Relaxed structures: WSSe

In WSSe, every W atom was replaced by Mo or Re. Each began in the structure of WSSe, and the atoms and the lattice relaxed within its symmetry.

ReSSe (R3m), held on the lattice of WSSe, relaxed in PBE+D3(BJ) (VASP):
{"group": "R3m", "cell": {"a": 3.22, "c": 18.623}, "sites": [["Re", "3a", 0, 0, 0.006], ["S", "3a", 0, 0, 0.4186], ["Se", "3a", 0, 0, 0.2442]]}
